Zr2MoSnTe8 (P2/m)

Zr2MoSnTe8 was modelled from Zr2TiSnTe8 (P2/m; itself made from ZrTiTe4 by substitution) by replacing Ti by Mo.

Method
Structure relaxed by PBE in the program VASP. Also run on that structure: r2SCAN (VASP). Relaxed separately: the machine-learned potential MACE-MPA-0.

Computing times, on virtual CPUs of a shared server
Method | k-points | One run
PBE (VASP) | 5×4×5 | 3.5 min on 12 CPUs
r2SCAN (VASP) | 5×4×5 | 15 min on 8 CPUs
MACE-MPA-0 | n/a | under 1 s on 1 CPU
One run is the wall time to compute the 12-atom cell from scratch, at fixed geometry with those k-points, plus any analysis of its bands, orbitals and charges, which differs between methods.

A machine-learned potential finds that this structure, once disturbed, distorts and gains at least 12 meV per atom. The density of states is a broadened average over interpolated bands, and can be 20% or more from the value at the Fermi level itself. The spins were started parallel, and another order may lie lower.

Structure
The crystal is monoclinic (P2/m). Its primitive cell in POSCAR format:
Zr2MoSnTe8
1.0
6.8409 0 0.1048
0 8.193 0
0.0843 0 6.6932
Mo Zr Sn Te
1 2 1 8
Direct
0 0.5 0
0.5 0.2541 0
0.5 0.7459 0
0 0 0
0.837 0.2708 0.2552
0.163 0.2708 0.7448
0.3601 0 0.271
0.6399 0 0.729
0.837 0.7292 0.2552
0.163 0.7292 0.7448
0.3184 0.5 0.262
0.6816 0.5 0.738

Properties
Property | PBE | MACE-MPA-0 | r2SCAN
Formation energy (eV/atom) | −0.440 | −0.486 | n/a
Spin moment per atom (μB) | 0.09 | n/a | 0.13
Volume per atom (Å³) | 31.26 | 32.63 | n/a
Bulk modulus (GPa) | n/a | 11 | n/a
Density of states within 0.4 eV of E_F (states/eV per atom) | 0.54 | n/a | 0.44

It has no band gap in PBE, and the states at the Fermi level are mainly Te p and Mo d.

Stability
At 0 K, MACE-MPA-0 finds it unstable, with imaginary vibration at the zone centre (down to 59i cm⁻¹).